Relaxed structures: BaAg2SiSe2Te2

In BaAg2SiSe2Te2, one Se atom in 8 was replaced by Cl or Br. All runs used one cell of 32 atoms, in which the atoms and the lattice relaxed.

BaAg2SiSe2Te2 (Fmm2), relaxed in r2SCAN:
{"group": "Fmm2", "cell": {"a": 10.143, "b": 10.716, "c": 8.627}, "sites": [["Ag", "8b", 0.25, 0.25, 0.494], ["Ba", "4a", 0, 0, 0.2337], ["Se", "8d", 0.1871, 0, 0.5715], ["Si", "4a", 0, 0, 0.7156], ["Te", "8c", 0, 0.1924, 0.884]]}

BaAg2SiSe2Te2 (Fmm2), relaxed in r2SCAN+D4:
{"group": "Fmm2", "cell": {"a": 10.105, "b": 10.69, "c": 8.522}, "sites": [["Ag", "8b", 0.25, 0.25, 0.0035], ["Ba", "4a", 0, 0, 0.7675], ["Se", "8d", 0.1879, 0, 0.4298], ["Si", "4a", 0, 0, 0.2846], ["Te", "8c", 0, 0.1933, 0.1165]]}

Cl substituting for Se in BaAg2SiSe2Te2 (Fmm2), 1 in 8, relaxed in r2SCAN:
32
Lattice="10.13 0 0.0163 0 10.8308 0 -5.0513 5.4154 8.5655" pbc="T T T"
Ag 7.613 2.687 0.261
Ag 7.613 8.144 0.261
Te 0.081 2.078 0.977
Te 5.001 3.325 0.958
Te 5.001 7.505 0.958
Te 0.081 8.753 0.977
Ba 0.06 5.415 2.218
Si 4.958 5.415 2.346
Ba 5.146 10.831 2.301
Si 0.036 10.831 2.433
Cl 6.726 5.415 3.63
Se 3.156 5.415 3.714
Se -1.845 10.831 3.734
Se 1.968 10.831 3.658
Ag 2.487 2.695 4.063
Ag 2.487 8.135 4.063
Ag -2.452 8.533 5.129
Ag -2.452 13.129 5.129
Te 0.007 3.393 5.204
Te 0.007 7.438 5.204
Te 4.981 8.742 5.279
Te 4.981 12.919 5.279
Ba 5.07 5.415 6.632
Ba 0.162 10.831 6.555
Si 0.036 5.415 6.734
Si 5.035 10.831 6.737
Se -3.127 10.831 7.918
Se -1.855 5.415 8.007
Se 1.933 5.415 7.979
Ag -2.538 8.117 8.044
Ag -2.538 13.544 8.044
Se 3.189 10.831 8.054

Cl substituting for Se in BaAg2SiSe2Te2 (Fmm2), 1 in 8, relaxed in PBEsol:
32
Lattice="9.9254 0 0.0741 0 10.6457 0 -4.9 5.3229 8.3898" pbc="T T T"
Ag 7.443 2.632 0.243
Ag 7.443 8.014 0.243
Te 0.089 2.085 0.963
Te 4.859 3.219 0.979
Te 4.859 7.427 0.979
Te 0.089 8.561 0.963
Ba 0.045 5.323 2.23
Si 4.877 5.323 2.346
Ba 5.112 10.646 2.338
Si 0.068 10.646 2.396
Cl 6.671 5.323 3.605
Se 1.997 10.646 3.63
Se -1.807 10.646 3.713
Ag 2.459 2.665 3.785
Se 3.092 5.323 3.754
Ag 2.459 7.981 3.785
Ag -2.404 8.39 5.027
Ag -2.404 12.902 5.027
Te 0.052 3.289 5.123
Te 0.052 7.356 5.123
Te 4.85 8.549 5.226
Te 4.85 12.743 5.226
Ba 0.173 10.646 6.477
Si 0.113 5.323 6.628
Ba 5.104 5.323 6.565
Si 4.944 10.646 6.657
Se -3.009 10.646 7.787
Se 2.029 5.323 7.859
Ag -2.44 7.976 7.873
Ag -2.44 13.315 7.873
Se -1.745 5.323 7.956
Se 3.111 10.646 8.007

Cl substituting for Se in BaAg2SiSe2Te2 (Fmm2), 1 in 8, relaxed in r2SCAN+D4:
32
Lattice="10.0479 0 0.0222 0 10.7837 0 -5.0052 5.3918 8.4838" pbc="T T T"
Ag 7.554 2.673 0.256
Ag 7.554 8.111 0.256
Te 0.096 2.084 0.985
Te 4.95 3.296 0.973
Te 4.95 7.488 0.973
Te 0.096 8.7 0.985
Ba 0.015 5.392 2.231
Si 4.928 5.392 2.342
Ba 5.122 10.784 2.307
Si 0.04 10.784 2.417
Cl 6.712 5.392 3.619
Se 1.963 10.784 3.646
Se 3.128 5.392 3.71
Se -1.841 10.784 3.707
Ag 2.472 2.693 3.881
Ag 2.472 8.091 3.881
Ag -2.448 8.463 5.044
Ag -2.448 13.105 5.044
Te 0.027 3.357 5.174
Te 0.027 7.426 5.174
Te 4.918 8.687 5.248
Te 4.918 12.88 5.248
Ba 0.139 10.784 6.514
Ba 5.06 5.392 6.589
Si 0.053 5.392 6.677
Si 4.99 10.784 6.685
Se 1.952 5.392 7.914
Ag -2.504 8.084 7.945
Se -3.105 10.784 7.876
Ag -2.504 13.483 7.945
Se -1.826 5.392 7.961
Se 3.139 10.784 7.993

Cl substituting for Se in BaAg2SiSe2Te2 (Fmm2), 1 in 8, relaxed in HSE06:
32
Lattice="10.2204 0 -0.0053 0 10.8455 0 -5.1147 5.4228 8.5887" pbc="T T T"
Ag 7.677 2.697 0.194
Ag 7.677 8.149 0.194
Te 0.056 2.058 0.947
Te 5.064 3.357 0.925
Te 5.064 7.488 0.925
Te 0.056 8.787 0.947
Ba 0.165 5.423 2.157
Si 4.991 5.423 2.34
Ba 5.142 10.846 2.256
Si 0.02 10.846 2.417
Cl 6.726 5.423 3.624
Se 1.943 10.846 3.645
Se 3.19 5.423 3.7
Se -1.865 10.846 3.712
Ag 2.491 8.176 4.312
Ag 2.491 13.515 4.312
Te -0.034 3.437 5.169
Te -0.034 7.409 5.169
Ag -2.449 8.623 5.175
Ag -2.449 13.068 5.175
Te 5.049 8.771 5.261
Te 5.049 12.92 5.261
Ba 0.171 10.846 6.536
Ba 5.073 5.423 6.619
Si 0 5.423 6.72
Si 5.074 10.846 6.71
Se -3.165 10.846 7.87
Se -1.891 5.423 7.98
Se 1.885 5.423 7.973
Se 3.242 10.846 8.035
Ag -2.58 8.124 8.145
Ag -2.58 13.567 8.145

Br substituting for Se in BaAg2SiSe2Te2 (Fmm2), 1 in 8, relaxed in r2SCAN:
32
Lattice="10.1389 0 0.0457 0 10.8281 0 -5.0308 5.4141 8.5769" pbc="T T T"
Ag 7.591 2.692 0.287
Ag 7.591 8.136 0.287
Te 4.961 3.313 0.946
Te 4.961 7.515 0.946
Te 0.054 2.081 0.983
Te 0.054 8.748 0.983
Ba 0.089 5.414 2.238
Si 4.937 5.414 2.325
Ba 5.156 10.828 2.32
Si 0.037 10.828 2.431
Se 1.973 10.828 3.65
Se 3.167 5.414 3.741
Br 6.91 5.414 3.715
Se -1.835 10.828 3.737
Ag 2.532 2.684 4.104
Ag 2.532 8.144 4.104
Ag -2.421 8.519 5.119
Ag -2.421 13.137 5.119
Te 0.05 3.383 5.235
Te 0.05 7.445 5.235
Te 5.016 8.745 5.321
Te 5.016 12.912 5.321
Ba 0.182 10.828 6.573
Ba 5.07 5.414 6.68
Si 0.06 5.414 6.757
Si 5.053 10.828 6.781
Se -3.116 10.828 7.923
Se -1.838 5.414 8.021
Se 1.949 5.414 8.016
Ag -2.548 8.102 8.043
Ag -2.548 13.554 8.043
Se 3.21 10.828 8.101

Br substituting for Se in BaAg2SiSe2Te2 (Fmm2), 1 in 8, relaxed in PBEsol:
32
Lattice="9.9513 0 0.0942 0 10.6405 0 -4.8959 5.3203 8.4029" pbc="T T T"
Ag 7.423 2.641 0.268
Ag 7.423 8 0.268
Te 0.052 2.086 0.96
Te 4.822 3.209 0.959
Te 4.822 7.432 0.959
Te 0.052 8.554 0.96
Ba 0.116 5.32 2.237
Si 4.866 5.32 2.322
Ba 5.126 10.641 2.347
Si 0.064 10.641 2.386
Se 1.999 10.641 3.613
Br 6.846 5.32 3.687
Se -1.802 10.641 3.709
Se 3.112 5.32 3.775
Ag 2.513 2.646 3.869
Ag 2.513 7.995 3.869
Ag -2.374 8.373 5.013
Ag -2.374 12.908 5.013
Te 0.09 3.285 5.145
Te 0.09 7.355 5.145
Te 4.903 8.551 5.261
Te 4.903 12.73 5.261
Ba 0.191 10.641 6.487
Si 0.125 5.32 6.65
Ba 5.088 5.32 6.607
Si 4.971 10.641 6.699
Se -2.996 10.641 7.783
Se 2.029 5.32 7.896
Ag -2.478 7.953 7.864
Ag -2.478 13.328 7.864
Se -1.745 5.32 7.962
Se 3.141 10.641 8.051

Br substituting for Se in BaAg2SiSe2Te2 (Fmm2), 1 in 8, relaxed in r2SCAN+D4:
32
Lattice="10.0705 0 0.0502 0 10.7879 0 -4.9927 5.394 8.4893" pbc="T T T"
Ag 7.535 2.683 0.284
Ag 7.535 8.105 0.284
Te 0.063 2.087 0.985
Te 4.912 3.287 0.955
Te 4.912 7.501 0.955
Te 0.063 8.701 0.985
Ba 0.073 5.394 2.242
Si 4.908 5.394 2.317
Ba 5.132 10.788 2.318
Si 0.042 10.788 2.409
Se 1.969 10.788 3.632
Se 3.142 5.394 3.736
Br 6.896 5.394 3.706
Se -1.831 10.788 3.706
Ag 2.526 2.678 3.952
Ag 2.526 8.11 3.952
Ag -2.414 8.454 5.026
Ag -2.414 13.121 5.026
Te 0.072 3.353 5.198
Te 0.072 7.435 5.198
Te 4.968 8.699 5.283
Te 4.968 12.877 5.283
Ba 0.158 10.788 6.525
Ba 5.055 5.394 6.628
Si 0.075 5.394 6.696
Si 5.016 10.788 6.725
Se 1.963 5.394 7.949
Ag -2.526 8.07 7.935
Se -3.095 10.788 7.868
Ag -2.526 13.506 7.935
Se -1.817 5.394 7.964
Se 3.169 10.788 8.036

Br substituting for Se in BaAg2SiSe2Te2 (Fmm2), 1 in 8, relaxed in HSE06:
32
Lattice="10.2003 0 0.03 0 10.8423 0 -5.0746 5.4211 8.5989" pbc="T T T"
Ag 7.633 2.695 0.226
Ag 7.633 8.147 0.226
Te 5.006 3.342 0.918
Te 5.006 7.501 0.918
Te 0.036 2.063 0.963
Te 0.036 8.78 0.963
Ba 0.149 5.421 2.199
Si 4.974 5.421 2.331
Ba 5.136 10.842 2.281
Si 0.026 10.842 2.422
Se 3.199 5.421 3.738
Br 6.922 5.421 3.713
Se -1.851 10.842 3.718
Se 1.946 10.842 3.652
Ag 2.538 8.169 4.295
Ag 2.538 13.515 4.295
Ag -2.415 8.586 5.137
Ag -2.415 13.098 5.137
Te 0.024 3.421 5.217
Te 0.024 7.422 5.217
Te 5.067 8.774 5.316
Te 5.067 12.911 5.316
Ba 0.175 10.842 6.57
Ba 5.071 5.421 6.67
Si 0.033 5.421 6.75
Si 5.079 10.842 6.768
Se -3.155 10.842 7.905
Se -1.86 5.421 8.004
Se 1.912 5.421 8.013
Ag -2.575 8.109 8.131
Se 3.245 10.842 8.088
Ag -2.575 13.575 8.131
